Relaxed structures: Mn4Zn3GaGe4

In Mn4Zn3GaGe4, every Ge atom was replaced by Si or Pb. Each began in the structure of Mn4Zn3GaGe4, and the atoms and the lattice relaxed within its symmetry.

Mn4Zn3GaGe4 (Amm2), spin-polarized, relaxed in HSE06 (doubtful):
{"group": "Amm2", "cell": {"a": 5.811, "b": 5.815, "c": 12.211}, "sites": [["Ga", "2a", 0, 0, 0.1552], ["Ge", "2a", 0, 0, 0.3597], ["Ge", "2a", 0, 0, 0.6406], ["Ge", "2b", 0.5, 0, 0.1425], ["Ge", "2b", 0.5, 0, 0.8587], ["Mn", "8f", 0.2522, 0.2498, 0.9996], ["Zn", "2a", 0, 0, 0.8442], ["Zn", "2b", 0.5, 0, 0.3453], ["Zn", "2b", 0.5, 0, 0.6553]]}

Mn4Zn3GaSi4 (Amm2), spin-polarized, relaxed in PBEsol:
{"group": "Amm2", "cell": {"a": 5.256, "b": 5.257, "c": 11.66}, "sites": [["Ga", "2a", 0, 0, 0.1519], ["Mn", "8f", 0.2503, 0.2479, 0.5002], ["Si", "2a", 0, 0, 0.3644], ["Si", "2a", 0, 0, 0.6357], ["Si", "2b", 0.5, 0, 0.1345], ["Si", "2b", 0.5, 0, 0.8667], ["Zn", "2a", 0, 0, 0.8449], ["Zn", "2b", 0.5, 0, 0.3437], ["Zn", "2b", 0.5, 0, 0.6575]]}

Mn4Zn3GaSi4 (Amm2), spin-polarized, relaxed in HSE06 (doubtful):
{"group": "Amm2", "cell": {"a": 5.667, "b": 5.671, "c": 11.837}, "sites": [["Ga", "2a", 0, 0, 0.1582], ["Mn", "8f", 0.2508, 0.25, 0.5], ["Si", "2a", 0, 0, 0.3644], ["Si", "2a", 0, 0, 0.6349], ["Si", "2b", 0.5, 0, 0.1359], ["Si", "2b", 0.5, 0, 0.8654], ["Zn", "2a", 0, 0, 0.84], ["Zn", "2b", 0.5, 0, 0.3406], ["Zn", "2b", 0.5, 0, 0.6605]]}

Mn4Zn3GaPb4 (Amm2), spin-polarized, not the ground state, relaxed in PBEsol:
{"group": "Amm2", "cell": {"a": 5.733, "b": 5.746, "c": 12.987}, "sites": [["Ga", "2a", 0, 0, 0.1083], ["Mn", "8f", 0.2556, 0.2397, 0.5004], ["Pb", "2a", 0, 0, 0.3425], ["Pb", "2a", 0, 0, 0.6606], ["Pb", "2b", 0.5, 0, 0.1567], ["Pb", "2b", 0.5, 0, 0.8476], ["Zn", "2a", 0, 0, 0.8816], ["Zn", "2b", 0.5, 0, 0.3731], ["Zn", "2b", 0.5, 0, 0.6283]]}

Mn4Zn3GaPb4 (Amm2), spin-polarized, not the ground state, relaxed in HSE06:
{"group": "Amm2", "cell": {"a": 6.183, "b": 6.203, "c": 13.307}, "sites": [["Ga", "2a", 0, 0, 0.1267], ["Mn", "8f", 0.2512, 0.2492, 0], ["Pb", "2a", 0, 0, 0.3414], ["Pb", "2a", 0, 0, 0.6582], ["Pb", "2b", 0.5, 0, 0.1606], ["Pb", "2b", 0.5, 0, 0.8417], ["Zn", "2a", 0, 0, 0.8704], ["Zn", "2b", 0.5, 0, 0.3721], ["Zn", "2b", 0.5, 0, 0.6292]]}

Mn4Zn3GaSi4 (Amm2), held on the lattice of Mn4Zn3GaGe4, spin-polarized, relaxed in r2SCAN:
{"group": "Amm2", "cell": {"a": 5.434, "b": 5.436, "c": 12.093}, "sites": [["Ga", "2a", 0, 0, 0.156], ["Mn", "8f", 0.2499, 0.2495, 0.5], ["Si", "2a", 0, 0, 0.3647], ["Si", "2a", 0, 0, 0.6351], ["Si", "2b", 0.5, 0, 0.1346], ["Si", "2b", 0.5, 0, 0.8669], ["Zn", "2a", 0, 0, 0.8413], ["Zn", "2b", 0.5, 0, 0.3418], ["Zn", "2b", 0.5, 0, 0.6598]]}

Mn4Zn3GaSi4 (Amm2), held on the lattice of Mn4Zn3GaGe4, spin-polarized, relaxed in PBEsol:
{"group": "Amm2", "cell": {"a": 5.36, "b": 5.365, "c": 11.883}, "sites": [["Ga", "2a", 0, 0, 0.1517], ["Mn", "8f", 0.2497, 0.2479, 0.5002], ["Si", "2a", 0, 0, 0.3658], ["Si", "2a", 0, 0, 0.6342], ["Si", "2b", 0.5, 0, 0.133], ["Si", "2b", 0.5, 0, 0.8685], ["Zn", "2a", 0, 0, 0.8447], ["Zn", "2b", 0.5, 0, 0.3441], ["Zn", "2b", 0.5, 0, 0.6573]]}

Mn4Zn3GaSi4 (Amm2), held on the lattice of Mn4Zn3GaGe4, spin-polarized, relaxed in HSE06 (doubtful):
{"group": "Amm2", "cell": {"a": 5.806, "b": 5.811, "c": 12.222}, "sites": [["Ga", "2a", 0, 0, 0.1608], ["Mn", "8f", 0.252, 0.2495, 0.4996], ["Si", "2a", 0, 0, 0.3648], ["Si", "2a", 0, 0, 0.6353], ["Si", "2b", 0.5, 0, 0.1364], ["Si", "2b", 0.5, 0, 0.8648], ["Zn", "2a", 0, 0, 0.8385], ["Zn", "2b", 0.5, 0, 0.3389], ["Zn", "2b", 0.5, 0, 0.662]]}
